Relaxed structures: Ni2AuZn

In Ni2AuZn, a fraction x of the Ni atoms was replaced by Pd. Every composition used one cell of 8 atoms with 4 of these sites, and the atoms and the lattice relaxed.

Ni2AuZn (P4/mmm), spin-polarized, relaxed in r2SCAN:
{"group": "P4/mmm", "cell": {"a": 3.761, "c": 3.629}, "sites": [["Au", "1a", 0, 0, 0], ["Ni", "2e", 0, 0.5, 0.5], ["Zn", "1c", 0.5, 0.5, 0]]}

Ni3PdAu2Zn2 (Fmmm), spin-polarized, relaxed in PBEsol:
{"group": "Fmmm", "cell": {"a": 7.369, "b": 7.399, "c": 7.777}, "sites": [["Au", "8c", 0, 0.25, 0.25], ["Ni", "4a", 0, 0, 0], ["Ni", "8d", 0.25, 0, 0.25], ["Pd", "4b", 0, 0, 0.5], ["Zn", "8e", 0.25, 0.25, 0]]}

NiPdAuZn (Pmmm), spin-polarized, relaxed in r2SCAN:
{"group": "Pmmm", "cell": {"a": 3.643, "b": 3.811, "c": 4.039}, "sites": [["Au", "1a", 0, 0, 0], ["Ni", "1f", 0.5, 0.5, 0], ["Pd", "1g", 0, 0.5, 0.5], ["Zn", "1d", 0.5, 0, 0.5]]}

NiPdAuZn (Pmmm), spin-polarized, relaxed in PBEsol:
{"group": "Pmmm", "cell": {"a": 3.627, "b": 3.781, "c": 4.009}, "sites": [["Au", "1a", 0, 0, 0], ["Ni", "1f", 0.5, 0.5, 0], ["Pd", "1g", 0, 0.5, 0.5], ["Zn", "1d", 0.5, 0, 0.5]]}

NiPd3Au2Zn2 (Fmmm), spin-polarized, relaxed in PBEsol:
{"group": "Fmmm", "cell": {"a": 7.521, "b": 7.624, "c": 8.015}, "sites": [["Au", "8e", 0.25, 0.25, 0], ["Ni", "4b", 0, 0, 0.5], ["Pd", "4a", 0, 0, 0], ["Pd", "8c", 0, 0.25, 0.25], ["Zn", "8d", 0.25, 0, 0.25]]}

Pd2AuZn (P4/mmm), relaxed in PBEsol:
{"group": "P4/mmm", "cell": {"a": 4.05, "c": 3.631}, "sites": [["Au", "1a", 0, 0, 0], ["Pd", "2e", 0, 0.5, 0.5], ["Zn", "1c", 0.5, 0.5, 0]]}

Pd2AuZn (P4/mmm), relaxed in HSE06:
{"group": "P4/mmm", "cell": {"a": 4.136, "c": 3.6}, "sites": [["Au", "1a", 0, 0, 0], ["Pd", "2e", 0, 0.5, 0.5], ["Zn", "1c", 0.5, 0.5, 0]]}
